Monoclinic TaNb4Ru5 from first principles

The starting structure is that of NbRu (P4/mmm), with 1/5 of the Nb replaced by Ta in one ordered arrangement.

Method
The geometry is from r2SCAN (VASP, 450 eV cutoff) under symmetry constraints. Values from PBEsol (VASP) and the machine-learned potential PET-OMat-S follow a separate relaxation.

Computing times, on virtual CPUs of a shared Intel Xeon server
Method | k-points | One run
r2SCAN (VASP) | 5×11×4 | 3.2 min on 8 CPUs
PBEsol (VASP) | 5×11×4 | 2.3 min on 4 CPUs
revTPSS (VASP) | 5×11×4 | 5.5 min on 4 CPUs
PET-OMat-S | n/a | under 1 s on 1 CPU
One run is the wall time to compute the 10-atom cell from scratch, at fixed geometry with those k-points, plus any analysis of its bands, orbitals and charges, which differs between methods.

A machine-learned potential finds that this structure, once disturbed, distorts and gains at least 11 meV per atom. The density of states is a broadened average over interpolated bands, and can be 20% or more from the value at the Fermi level itself. The k-mesh alone can make changes of about 3% in the density of states, so its trend here is hardly resolved.

Properties
Method | Formation energy (eV/atom) | Volume per atom (Å³) | Bulk modulus (GPa) | Density of states at E_F (states/eV per atom)
r2SCAN | −0.331 | 15.80 | n/a | 0.62
PBEsol | −0.262 | 15.47 | n/a | 0.66
PET-OMat-S | −0.240 | 16.10 | 229 | n/a

It has no band gap in r2SCAN, and the states at the Fermi level are mainly Ru d and Nb d.

Stability
At 0 K, PET-OMat-S finds it unstable, with imaginary vibration at the zone centre (down to 87i cm⁻¹).

Structure
The crystal is monoclinic, P2/m (No. 10), with a = 6.944 Å, b = 3.071 Å, c = 7.460 Å, β = 96.5°. Its sites are Nb 2m (0.067, 0, 0.287), 2m (0.673, 0, 0.094); Ru 1b (0, 1/2, 0), 2n (0.377, 1/2, 0.224), 2n (0.209, 1/2, 0.583); Ta 1g (1/2, 0, 1/2).